Relaxed structures: PrTeCl

Films of PrTeCl with (100) faces were cut to different thicknesses. Each has the bulk's composition, and bare surfaces. The in-plane lattice was held at the bulk's, and all atoms relaxed.

PrTeCl (P4/nmm), spin-polarized, relaxed in MS0 (VASP):
{"group": "P4/nmm", "origin": 2, "cell": {"a": 4.49, "c": 8.244}, "sites": [["Cl", "2a", 0.25, 0.75, 0], ["Pr", "2c", 0.25, 0.25, 0.7614], ["Te", "2c", 0.25, 0.25, 0.3667]]}

PrTeCl (P4/nmm), spin-polarized, relaxed in mBEEF (VASP):
{"group": "P4/nmm", "origin": 2, "cell": {"a": 4.526, "c": 8.285}, "sites": [["Cl", "2a", 0.25, 0.75, 0], ["Pr", "2c", 0.25, 0.25, 0.7613], ["Te", "2c", 0.25, 0.25, 0.3677]]}

The (100) surface of PrTeCl (P4/nmm), 4.4 Å film, spin-polarized, relaxed in PBEsol (our DFT code):
6
Lattice="4.3995 0 0 0 8.1189 0 0 0 15.1997" pbc="T T F"
Te 2.2 4.674 5.938
Cl 0 0.665 6.408
Pr 2.2 2.085 7.616
Pr 0 6.034 7.583
Cl 2.2 7.454 8.792
Te 0 3.445 9.262

The (100) surface of PrTeCl (P4/nmm), 4.4 Å film, spin-polarized, relaxed in r2SCAN (our DFT code):
6
Lattice="4.4917 0 0 0 8.2495 0 0 0 15.1997" pbc="T T F"
Te 2.246 4.745 5.912
Cl 0 0.671 6.413
Pr 2.246 2.135 7.631
Pr 0 6.115 7.569
Cl 2.246 7.578 8.787
Te 0 3.505 9.288

The (100) surface of PrTeCl (P4/nmm), 6.6 Å film, spin-polarized, relaxed in PBEsol (our DFT code):
9
Lattice="4.3995 0 0 0 8.1189 0 0 0 17.3995" pbc="T T F"
Cl 0 1.041 5.184
Te 2.2 4.895 6.528
Pr 2.2 1.856 6.599
Te 0 2.492 8.7
Pr 0 5.578 8.7
Cl 2.2 7.795 8.7
Pr 2.2 1.856 10.801
Te 2.2 4.895 10.872
Cl 0 1.041 12.216
